Relaxed structures: GeSiC

Films of GeSiC with (11-20) faces were cut to different thicknesses. Each has the bulk's composition, and bare surfaces. Indices refer to the conventional cell of the ordered crystal (P3m1). The in-plane lattice was held at the bulk's, and all atoms relaxed.

The (11-20) surface of GeSiC (P3m1), 5.0 Å film, relaxed in PBEsol (GPAW):
18
Lattice="8.7422 0 0 0 5.7223 0 0 0 16.3038" pbc="T T F"
Ge 0.704 1.267 5.805
C 3.65 4.72 6.624
Si 1.857 4.999 6.626
C 6.296 2.688 6.681
Ge 4.397 2.946 6.673
Si 7.22 1.124 6.91
Si 1.778 1.431 8.152
C 3.639 1.789 8.152
Ge 0.614 3.568 8.152
Si 6.919 3.694 8.152
C 6.462 5.566 8.152
Ge 4.462 5.688 8.152
Si 7.22 1.124 9.394
C 6.296 2.688 9.623
Ge 4.397 2.946 9.631
C 3.65 4.72 9.68
Si 1.857 4.999 9.678
Ge 0.704 1.267 10.498

The (11-20) surface of GeSiC (P3m1), 6.6 Å film, relaxed in PBEsol (GPAW):
24
Lattice="8.7422 0 0 0 5.7223 0 0 0 17.9557" pbc="T T F"
Ge 0.657 1.298 5.632
Si 1.836 5.079 6.514
C 3.632 4.712 6.606
C 6.33 2.751 6.76
Ge 4.437 2.996 6.819
Si 7.205 1.167 6.932
Si 1.785 1.5 7.973
Ge 0.671 3.633 7.993
C 3.655 1.796 8.15
Si 6.999 3.785 8.128
Ge 4.417 5.68 8.097
C 6.458 5.661 8.157
Si 6.999 0.924 9.828
C 6.458 2.8 9.799
C 3.655 4.657 9.806
Ge 4.417 2.818 9.859
Ge 0.671 0.771 9.963
Si 1.785 4.361 9.983
Si 7.205 4.028 11.024
Ge 4.437 0.135 11.137
C 6.33 5.612 11.196
C 3.632 1.85 11.349
Si 1.836 2.218 11.442
Ge 0.657 4.159 12.324

The (11-20) surface of GeSiC (P3m1), 8.3 Å film, relaxed in PBEsol (GPAW):
30
Lattice="8.7422 0 0 0 5.7223 0 0 0 19.6076" pbc="T T F"
Ge 0.623 1.395 5.666
Si 1.884 5.164 6.493
C 3.631 4.717 6.641
Ge 4.423 2.956 6.699
C 6.327 2.743 6.766
Si 7.232 1.198 6.996
Si 1.838 1.568 7.931
Ge 0.656 3.658 7.894
Ge 4.423 5.678 8.131
C 3.685 1.814 8.17
Si 6.958 3.752 8.173
C 6.454 5.644 8.214
Ge 0.626 0.859 9.804
Si 6.967 0.93 9.804
Ge 4.363 2.815 9.804
C 6.414 2.833 9.804
Si 1.842 4.542 9.804
C 3.726 4.724 9.804
C 3.685 1.814 11.438
Si 6.958 3.752 11.435
C 6.454 5.644 11.393
Ge 4.423 5.678 11.476
Si 1.838 1.568 11.677
Ge 0.656 3.658 11.714
Si 7.232 1.198 12.611
C 6.327 2.743 12.842
Ge 4.423 2.956 12.909
C 3.631 4.717 12.967
Si 1.884 5.164 13.115
Ge 0.623 1.395 13.941

The (11-20) surface of GeSiC (P3m1), 9.9 Å film, relaxed in PBEsol (GPAW):
36
Lattice="8.7422 0 0 0 5.7223 0 0 0 21.2595" pbc="T T F"
Ge 0.61 1.382 5.551
Si 1.887 5.185 6.408
C 3.636 4.726 6.643
C 6.358 2.746 6.798
Ge 4.467 3.002 6.766
Si 7.253 1.18 6.994
Si 1.815 1.611 7.83
Ge 0.668 3.718 7.834
Ge 4.431 5.694 8.13
C 3.671 1.821 8.155
Si 6.982 3.762 8.204
C 6.461 5.651 8.239
Ge 0.636 0.9 9.717
Si 1.828 4.581 9.705
Si 6.957 0.916 9.844
Ge 4.351 2.809 9.806
C 6.401 2.817 9.841
C 3.711 4.723 9.802
Si 6.957 3.778 11.416
C 6.401 5.678 11.418
C 3.711 1.862 11.458
Ge 0.636 3.761 11.543
Ge 4.351 5.67 11.454
Si 1.828 1.72 11.554
C 6.461 2.79 13.021
Si 6.982 0.901 13.056
Ge 4.431 2.833 13.129
C 3.671 4.682 13.105
Ge 0.668 0.856 13.425
Si 1.815 4.472 13.43
Si 7.253 4.041 14.266
Ge 4.467 0.14 14.493
C 6.358 5.607 14.461
C 3.636 1.865 14.616
Si 1.887 2.324 14.851
Ge 0.61 4.243 15.709
